Trigonal Co2Cu3In3 from first principles

The starting structure is that of Cu (P6_3/mmc), with 1/4 of the Cu replaced by Co and 3/8 of the Cu replaced by In in one ordered arrangement.

How was it computed?
rVV10: plane-wave DFT, gave the structure
r2SCAN: meta-GGA DFT, at the rVV10 geometry

Computing times, on virtual CPUs of a shared Intel Xeon (Granite Rapids) server
Method | k-points | One run
rVV10 | 15×15×2 | 1.8 min on 8 CPUs
r2SCAN | 15×15×2 | 3.7 min on 4 CPUs
One run is the wall time to compute the 8-atom cell from scratch, at fixed geometry with those k-points, plus any analysis of its bands, orbitals and charges, which differs between methods.

A machine-learned potential finds that this structure, once disturbed, distorts and gains at least 197 meV per atom. The density of states is a broadened average over interpolated bands, and can be 20% or more from the value at the Fermi level itself. The spins were started parallel, and another order may lie lower. The geometry comes from the rVV10 functional, which tends to make lattice constants too large, by up to about 3%.

Where are the atoms?
Trigonal, P3m1 (No. 156), with a = 3.012 Å, c = 17.471 Å
Co 1a (0, 0, 0.7794), 1c (2/3, 1/3, 0.8720)
Cu 1a (0, 0, 0.9771), 1b (1/3, 2/3, 0.0806), 1a (0, 0, 0.5287)
In 1a (0, 0, 0.2116), 1c (2/3, 1/3, 0.3955), 1b (1/3, 2/3, 0.6550)

What is known of its stability?
In rVV10 it is unstable against its elements.

What does the calculation predict?
Formation energy (eV/atom): rVV10 gives 0.342
Spin moment per atom (μB): rVV10 gives 0.43, r2SCAN gives 0.48
Volume per atom (Å³): rVV10 gives 17.16
Density of states at E_F (states/eV per atom): rVV10 gives 0.74, r2SCAN gives 0.58

It has no band gap in rVV10, and the states at the Fermi level are mainly Co d.